Monoclinic Sr2YInAg2Se6 from first principles

This crystal was built from SrYAgSe3 (C2/m) by replacing 50% of the Y by Lu in an ordered pattern, then replacing Lu by In.

How was it computed?
We optimised the atoms and lattice with plane-wave PBEsol in our DFT code, keeping the symmetry. We then ran the hybrid HSE06 (our DFT code) and the hybrid HISS+SOC (our DFT code) on the result.

Computing times, on virtual CPUs of a shared Intel Xeon server
Method | k-points | One run
PBEsol (our DFT code) | 6×3×6 | 2.5 min on 2 CPUs
r2SCAN-L (VASP) | 6×3×6 | not given
r2SCAN (our DFT code) | 6×3×6 | 2 min on 2 CPUs
HSE06 (our DFT code) | 4×2×4 | 3.2 min on 2 CPUs
HISS+SOC (our DFT code) | 4×2×4 | 16 min on 8 CPUs
One run is the wall time to compute the 12-atom cell from scratch, at fixed geometry with those k-points, plus any analysis of its bands, orbitals and charges, which differs between methods.

An atom moved by 0.9 Å as the cell relaxed, so its bonds may not be those that it was built with. HISS is a doubly range-separated hybrid on PBE, with exact exchange only at middle range. A review of the runs doubts the band gap from r2SCAN (our DFT code), as this method may have relaxed the cell to another structure than the given one.

Where are the atoms?
data_Sr2YInAg2Se6
_symmetry_space_group_name_H-M 'Cm'
_symmetry_Int_Tables_number 8
_cell_length_a 18.078
_cell_length_b 4.046
_cell_length_c 8.371
_cell_angle_alpha 90
_cell_angle_beta 103.61
_cell_angle_gamma 90
loop_
_atom_site_label
_atom_site_fract_x
_atom_site_fract_y
_atom_site_fract_z
Se1 0.0052 0 0.0068
Se2 0.5118 0 0.5005
Se3 0.83 0 0.6499
Se4 0.1805 0 0.3641
Se5 0.8177 0 0.1774
Se6 0.1853 0 0.8141
Sr1 0.6335 0 0.0626
Sr2 0.3717 0 0.9391
In1 0.6701 0 0.586
Y1 0.3451 0 0.4219
Ag1 0.967 0 0.291
Ag2 0.9822 0 0.6867

What does the calculation predict?
Property | Method and value
Band gap (eV) | PBEsol gives 0.36, HSE06 gives 1.27, HISS+SOC gives 1.60
Formation energy (eV/atom) | PBEsol gives −1.195
Volume per atom (Å³) | PBEsol gives 24.80
Bulk modulus (GPa) | PBEsol gives 56

In PBEsol the gap is direct; the valence edge is mainly Se p and Ag d; the conduction edge is mainly In s, Se p and Se s.

What is known of its stability?
At 0 K, PBEsol finds no imaginary vibration at the zone centre, though r2SCAN in our DFT code finds a vibration that is very soft or unstable.